Relaxed structures: Ni3Si

In Ni3Si, every Ni atom was replaced by Li or Fe. Each began in the structure of Ni3Si, and the atoms and the lattice relaxed within its symmetry.

Li3Si (Pm-3m), unstable to distortion according to a learned potential, relaxed in PBEsol (Quantum ESPRESSO):
{"group": "Pm-3m", "cell": {"a": 3.913}, "sites": [["Li", "3c", 0, 0.5, 0.5], ["Si", "1a", 0, 0, 0]]}

Li3Si (Pm-3m), unstable to distortion according to a learned potential, relaxed in LAK (VASP):
{"group": "Pm-3m", "cell": {"a": 3.932}, "sites": [["Li", "3c", 0, 0.5, 0.5], ["Si", "1a", 0, 0, 0]]}

Fe3Si (Pm-3m), spin-polarized, relaxed in PBEsol (Quantum ESPRESSO):
{"group": "Pm-3m", "cell": {"a": 3.525}, "sites": [["Fe", "3c", 0, 0.5, 0.5], ["Si", "1a", 0, 0, 0]]}

Fe3Si (Pm-3m), spin-polarized, relaxed in LAK (VASP) (doubtful):
{"group": "Pm-3m", "cell": {"a": 3.661}, "sites": [["Fe", "3c", 0, 0.5, 0.5], ["Si", "1a", 0, 0, 0]]}
